Relaxed structures: Mg2GeSiO6

One point defect at a time was put into Mg2GeSiO6: O vacancy (site 1 of 2); Ge-on-Mg antisite (site 1 of 2); O interstitial. The perfect cell has 40 atoms. Its lattice was held, and the atoms relaxed.

A neutral O interstitial in Mg2GeSiO6 (R3), 40-atom cell, relaxed in PBE (VASP):
41
Lattice="-4.9013 -2.8298 4.5901 0 5.6595 4.5901 -4.9013 2.8298 -4.5901" pbc="T T T"
Si -4.962 2.865 -2.43
O -4.149 4.065 -1.276
O -4.313 1.578 -1.249
O -6.394 2.963 -1.221
Mg -5.009 5.689 -0.527
Mg -2.504 1.395 -0.377
Mg -7.396 1.457 -0.363
Mg -4.941 2.854 0.4
O -2.683 5.181 0.895
O -3.869 6.012 1.036
O -8.342 0.219 1.224
O -3.438 0.156 1.212
O -5.87 1.205 1.197
O -7.996 2.822 1.182
O -5.887 4.472 1.206
O -0.978 1.254 1.254
O -3.093 2.755 1.259
O -5.722 7.182 1.337
Si -4.964 -0.021 2.113
Si -7.398 4.228 2.073
Si -2.37 4.118 2.192
Ge -7.391 1.418 2.432
Ge -2.53 1.359 2.438
Ge -5.049 5.73 2.468
O -6.663 2.975 3.193
O -3.916 4.393 3.17
O -4.287 -1.299 3.284
O -6.402 0.049 3.282
O -4.188 1.186 3.294
O -8.783 4.326 3.269
O -1.659 5.42 3.321
O -6.639 5.481 3.327
O -1.924 2.913 3.381
Mg -4.912 2.843 4.174
Mg -4.919 -0.068 4.907
Mg -7.347 4.353 4.888
Mg -2.522 4.259 4.964
O -3.413 2.658 5.773
O -5.534 4.215 5.78
O -5.687 1.389 5.956
Ge -4.91 2.806 7.012
